Orthorhombic ErNiGa from first principles

The starting structure is Materials Project mp-1102207.

VASP relaxed the atoms and the lattice in PBE, with PBE PAW potentials (Ni_pv, Ga_d, Er_3), a 520 eV cutoff, Gaussian smearing of 0.1 eV and 4×6×4 k-points along the computed cell's own vectors. The spins are collinear and spin–orbit coupling is left out, so no moment has an orbital part. An atom's moment is the part within a sphere round it, so the atoms' moments needn't add up to the cell's.

Computing times, on virtual CPUs of a shared server
Method | k-points | Work | Runs | Total CPU time
PBE (VASP) | 4×6×4 | 1 cell of 12 atoms, relaxed | 8 | 12 h
A total includes any relaxation, mostly from another method's geometry, and further runs for band edges, spin states, other properties or references, whose cells and meshes can differ.

The 4f electrons of Er are frozen in the core, as in Er³⁺, so no computed moment includes theirs. By Hund's rules the free ion has 9 μB, from spin and orbit together, and a crystal's field can lower that. The PBE formation energy is against the pure elements, each relaxed by the same method, and has no fitted corrections. In a test on known compounds, such values lay typically 0.05 eV per atom from measured enthalpies, and over 0.18 in one case of ten. It doesn't show whether the crystal is stable against other compounds.

The crystal is orthorhombic, Pnma (No. 62), with a = 6.775 Å, b = 4.257 Å, c = 7.320 Å. These and the sites are of the conventional cell, and the computed one has 12 atoms.

Element | Site | Position | Spin moment in PBE, without the 4f electrons of Er (μB)
Ni | 4c | 0.2143, 1/4, 0.0979 | 0.00
Ga | 4c | 0.3268, 1/4, 0.4245 | 0.00
Er | 4c | 0.0186, 3/4, 0.3055 | 0.00

Net spin moment of the 12-atom cell, without the 4f electrons of Er: PBE gives 0.00 μB
Formation energy: PBE gives −0.656 eV/atom
Volume: PBE gives 17.59 Å³ per atom

In PBE the state given has no atom with a moment of 0.1 μB or more, and no gap or one of under 0.1 eV. Its spins started with sizes of 1.5 μB on Ni. The crystal was first relaxed from a start with parallel spins, and two other patterns of signs were then tried at that geometry. Both ended with much the same moments as the first. An order that wasn't tried may lie lower. The relaxation kept the symmetry of the atoms and their starting spins. Any distortions of under 0.02 Å were then averaged out.